Crystal record: Al3As3N8 (Pm)

Al3As3N8 was derived from B3V3N8 (Pm; itself made from Si3N4 by substitution) by replacing V by As, then replacing B by Al.

Method
PBE: plane-wave DFT (VASP), gave the structure
PET-OMat-S: machine-learned potential, relaxed for itself

Computing times, on virtual CPUs of a shared server
Method | k-points | One run
PBE (VASP) | 5×12×5 | 4.8 min on 2 CPUs
PET-OMat-S | n/a | under 1 s on 1 CPU
One run is the wall time to compute the 14-atom cell from scratch, at fixed geometry with those k-points, plus any analysis of its bands, orbitals and charges, which differs between methods.

An atom moved by 0.9 Å as the cell relaxed, so its bonds may not be those that it was built with. The density of states is a broadened average over interpolated bands, and can be 20% or more from the value at the Fermi level itself. The orbitals' densities at the program's own Fermi level add up to more than the PBE density of states. Two such values in three are over 10% too low, and some by half. A review of the runs doubts the density of states, as the average over energy may be centred away from the program's own Fermi level.

Structure
The crystal is monoclinic, Pm (No. 6), with a = 7.822 Å, b = 3.085 Å, c = 7.859 Å, β = 116.8°. Its sites are Al 1b (0.150, 1/2, 0.437), 1a (0.780, 0, 0.130), 1b (0.602, 1/2, 0.747); N 1a (0.655, 0, 0.296), 1b (0.340, 1/2, 0.685), 1a (0.280, 0, 0.993), 1b (0.304, 1/2, 0.305), 1b (0.967, 1/2, 0.690), 1a (0.001, 0, 0.384), 1b (0.747, 1/2, 0.001), 1a (0.627, 0, 0.607); As 1a (0.448, 0, 0.338), 1b (0.247, 1/2, 0.851), 1a (0.853, 0, 0.538).

Properties
Formation energy (eV/atom): PBE gives −0.100, PET-OMat-S gives −0.156
Volume per atom (Å³): PBE gives 12.09, PET-OMat-S gives 12.08
Bulk modulus (GPa): PET-OMat-S gives 122
Density of states within 0.4 eV of E_F (states/eV per atom): PBE gives 0.04

It has no band gap in PBE, and the states at the Fermi level are mainly N p and As s.

Stability
At 0 K, PET-OMat-S finds no imaginary vibration in a supercell of 56 atoms.